Relaxed structures: Nb3MoCN2

Films of Nb3MoCN2 with (100) faces were cut to different thicknesses. Each has the bulk's composition, and bare surfaces. Indices refer to the conventional cell of the ordered crystal (Immm). On the tetragonal axes of the simpler crystal in which Nb and Mo aren't told apart, (100) is of the type {100}. The in-plane lattice was held at the bulk's, and all atoms relaxed.

Nb3MoCN2 (Immm), relaxed in PBEsol:
{"group": "Immm", "cell": {"a": 4.35, "b": 4.37, "c": 8.516}, "sites": [["C", "2a", 0, 0, 0], ["Mo", "2b", 0, 0.5, 0.5], ["N", "4j", 0, 0.5, 0.251], ["Nb", "2d", 0, 0.5, 0], ["Nb", "4i", 0, 0, 0.2493]]}

The (100) surface of Nb3MoCN2 (Immm), 4.4 Å film, relaxed in r2SCAN:
14
Lattice="4.4011 0 0 0 8.5571 0 0 0 15.175" pbc="T T F"
C 2.201 4.279 6.239
N 0 2.069 6.392
N 0 6.489 6.392
Nb 2.201 2.158 6.622
Nb 0 4.279 6.555
Nb 2.201 6.4 6.622
Mo 0 0 6.767
Mo 2.201 4.279 8.408
Nb 2.201 0 8.62
Nb 0 2.121 8.553
Nb 0 6.436 8.553
N 2.201 2.21 8.783
N 2.201 6.347 8.783
C 0 0 8.936

The (100) surface of Nb3MoCN2 (Immm), 4.4 Å film, relaxed in PBEsol:
14
Lattice="4.3701 0 0 0 8.516 0 0 0 15.175" pbc="T T F"
C 2.185 4.258 6.272
N 0 2.058 6.404
N 0 6.458 6.404
Nb 2.185 2.142 6.625
Nb 0 4.258 6.552
Nb 2.185 6.374 6.625
Mo 0 0 6.759
Mo 2.185 4.258 8.416
Nb 2.185 0 8.623
Nb 0 2.116 8.55
Nb 0 6.4 8.55
N 2.185 2.2 8.771
N 2.185 6.316 8.771
C 0 0 8.903

The (100) surface of Nb3MoCN2 (Immm), 6.5 Å film, relaxed in r2SCAN:
21
Lattice="4.4011 0 0 0 8.5571 0 0 0 17.3501" pbc="T T F"
C 2.201 4.279 6.316
N 0 2.073 6.384
N 0 6.485 6.384
Nb 0 4.279 6.508
Nb 2.201 2.188 6.619
Nb 2.201 6.369 6.619
Mo 0 0 6.69
C 0 0 8.675
Nb 2.201 0 8.675
N 2.201 2.153 8.675
Nb 0 2.256 8.675
Mo 2.201 4.279 8.675
Nb 0 6.301 8.675
N 2.201 6.404 8.675
Mo 0 0 10.66
Nb 2.201 2.188 10.731
Nb 2.201 6.369 10.731
Nb 0 4.279 10.842
N 0 2.073 10.966
C 2.201 4.279 11.034
N 0 6.485 10.966

The (100) surface of Nb3MoCN2 (Immm), 6.5 Å film, relaxed in PBEsol:
21
Lattice="4.3701 0 0 0 8.516 0 0 0 17.3501" pbc="T T F"
N 0 2.064 6.4
C 2.185 4.258 6.356
N 0 6.452 6.4
Nb 0 4.258 6.528
Nb 2.185 2.178 6.63
Nb 2.185 6.338 6.63
Mo 0 0 6.692
C 0 0 8.675
Nb 2.185 0 8.675
Nb 0 2.203 8.675
N 2.185 2.151 8.675
Mo 2.185 4.258 8.675
Nb 0 6.314 8.675
N 2.185 6.365 8.675
Mo 0 0 10.658
Nb 2.185 2.178 10.72
Nb 2.185 6.338 10.72
Nb 0 4.258 10.822
N 0 2.064 10.95
C 2.185 4.258 10.994
N 0 6.452 10.95

The (100) surface of Nb3MoCN2 (Immm), 8.7 Å film, relaxed in r2SCAN:
28
Lattice="4.4011 0 0 0 8.5571 0 0 0 19.5251" pbc="T T F"
N 0 2.052 6.308
C 2.201 4.279 6.252
N 0 6.505 6.308
Nb 0 4.279 6.495
Nb 2.201 2.186 6.613
Nb 2.201 6.371 6.613
Mo 0 0 6.705
Nb 0 2.211 8.564
Mo 2.201 4.279 8.599
Nb 0 6.346 8.564
C 0 0 8.735
Nb 2.201 0 8.684
N 2.201 2.15 8.715
N 2.201 6.407 8.715
N 0 2.129 10.81
Nb 0 4.279 10.842
C 2.201 4.279 10.79
N 0 6.428 10.81
Mo 0 0 10.926
Nb 2.201 2.068 10.961
Nb 2.201 6.489 10.961
Mo 2.201 4.279 12.82
Nb 0 2.092 12.912
Nb 0 6.465 12.912
Nb 2.201 0 13.03
N 2.201 2.227 13.217
N 2.201 6.33 13.217
C 0 0 13.273

The (100) surface of Nb3MoCN2 (Immm), 8.7 Å film, relaxed in PBEsol:
28
Lattice="4.3701 0 0 0 8.516 0 0 0 19.5251" pbc="T T F"
C 2.185 4.258 6.299
N 0 2.052 6.352
N 0 6.464 6.352
Nb 0 4.258 6.529
Nb 2.185 2.17 6.634
Nb 2.185 6.346 6.634
Mo 0 0 6.719
Nb 0 2.168 8.6
Mo 2.185 4.258 8.603
Nb 0 6.348 8.6
C 0 0 8.747
Nb 2.185 0 8.684
N 2.185 2.146 8.713
N 2.185 6.37 8.713
N 0 2.112 10.812
Nb 0 4.258 10.841
C 2.185 4.258 10.778
N 0 6.404 10.812
Mo 0 0 10.922
Nb 2.185 2.09 10.925
Nb 2.185 6.426 10.925
Mo 2.185 4.258 12.806
Nb 0 2.088 12.891
Nb 0 6.428 12.891
Nb 2.185 0 12.996
C 0 0 13.226
N 2.185 2.206 13.173
N 2.185 6.31 13.173

The (100) surface of Nb3MoCN2 (Immm), 10.9 Å film, relaxed in r2SCAN:
35
Lattice="4.4011 0 0 0 8.5571 0 0 0 21.7001" pbc="T T F"
N 0 2.062 6.339
C 2.201 4.279 6.277
N 0 6.495 6.339
Nb 0 4.279 6.513
Nb 2.201 2.189 6.618
Nb 2.201 6.368 6.618
Mo 0 0 6.682
Nb 0 2.201 8.611
Mo 2.201 4.279 8.623
Nb 0 6.356 8.611
C 0 0 8.688
Nb 2.201 0 8.685
N 2.201 2.15 8.679
N 2.201 6.408 8.679
Mo 0 0 10.85
N 0 2.134 10.85
Nb 2.201 2.114 10.85
Nb 0 4.279 10.85
C 2.201 4.279 10.85
N 0 6.423 10.85
Nb 2.201 6.443 10.85
C 0 0 13.012
Nb 2.201 0 13.015
N 2.201 2.15 13.021
N 2.201 6.408 13.021
Nb 0 2.201 13.089
Mo 2.201 4.279 13.077
Nb 0 6.356 13.089
Mo 0 0 15.018
Nb 2.201 2.189 15.082
Nb 2.201 6.368 15.082
Nb 0 4.279 15.187
N 0 2.062 15.361
C 2.201 4.279 15.423
N 0 6.495 15.361

The (100) surface of Nb3MoCN2 (Immm), 10.9 Å film, relaxed in PBEsol:
35
Lattice="4.3701 0 0 0 8.516 0 0 0 21.7001" pbc="T T F"
C 2.185 4.258 6.331
N 0 2.058 6.375
N 0 6.458 6.375
Nb 0 4.258 6.546
Nb 2.185 2.176 6.646
Nb 2.185 6.34 6.646
Mo 0 0 6.706
Nb 0 2.165 8.642
Mo 2.185 4.258 8.645
Nb 0 6.351 8.642
C 0 0 8.706
Nb 2.185 0 8.701
N 2.185 2.145 8.692
N 2.185 6.371 8.692
Mo 0 0 10.85
N 0 2.117 10.85
Nb 2.185 2.126 10.85
Nb 0 4.258 10.85
C 2.185 4.258 10.85
N 0 6.399 10.85
Nb 2.185 6.39 10.85
C 0 0 12.994
Nb 2.185 0 12.999
N 2.185 2.145 13.008
N 2.185 6.371 13.008
Nb 0 2.165 13.059
Mo 2.185 4.258 13.055
Nb 0 6.351 13.059
Mo 0 0 14.994
Nb 2.185 2.176 15.054
Nb 2.185 6.34 15.054
Nb 0 4.258 15.154
N 0 2.058 15.325
N 0 6.458 15.325
C 2.185 4.258 15.369
